Crystal record: Sr2TiMoS6 (I4/m)

Sr2TiMoS6 was derived from Sr2TiRuS6 (I4/m; itself made from SrRuO3 by substitution) by replacing Ru by Mo.

PBE: plane-wave DFT (GPAW), gave the structure
MACE-MPA-0: machine-learned potential, relaxed for itself
LAK: meta-GGA DFT (VASP), at the PBE geometry
LDA: plane-wave DFT (VASP), at the PBE geometry

Computing times, on virtual CPUs of a shared server
Method | k-points | One run
PBE (GPAW) | 7×7×7 | 2.9 min on 8 CPUs
LDA (VASP) | 7×7×7 | not given
LAK (VASP) | 7×7×7 | not given
MACE-MPA-0 | n/a | under 1 s on 1 CPU
One run is the wall time to compute the 10-atom cell from scratch, at fixed geometry with those k-points, plus any analysis of its bands, orbitals and charges, which differs between methods.

A machine-learned potential finds that this structure, once disturbed, distorts and gains at least 21 meV per atom. The density of states is a broadened average over interpolated bands, and can be 20% or more from the value at the Fermi level itself. The formation energy's elemental references include the S8 molecule. The spins were started parallel, and another order may lie lower.

data_Sr2TiMoS6
_symmetry_space_group_name_H-M 'I4/m'
_symmetry_Int_Tables_number 87
_cell_length_a 6.542
_cell_length_b 6.542
_cell_length_c 9.958
_cell_angle_alpha 90
_cell_angle_beta 90
_cell_angle_gamma 90
loop_
_atom_site_label
_atom_site_fract_x
_atom_site_fract_y
_atom_site_fract_z
S1 0.317 0.1835 0
S2 0 0 0.2483
Ti1 0 0 0.5
Sr1 0 0.5 0.25
Mo1 0 0 0

Property | Method and value
Formation energy (eV/atom) | PBE gives −1.315, MACE-MPA-0 gives −1.265
Spin moment per atom (μB) | PBE gives 0.10, LAK gives 0.20, LDA gives 0.00
Volume per atom (Å³) | PBE gives 21.31, MACE-MPA-0 gives 21.57
Bulk modulus (GPa) | MACE-MPA-0 gives 72
Density of states at E_F (states/eV per atom) | PBE gives 0.45, LAK gives 0.26, LDA gives 0.51

It has no band gap in PBE, and the states at the Fermi level are mainly Mo d and S p.

At 0 K, MACE-MPA-0 finds it unstable, with imaginary vibration at the zone centre (down to 167i cm⁻¹).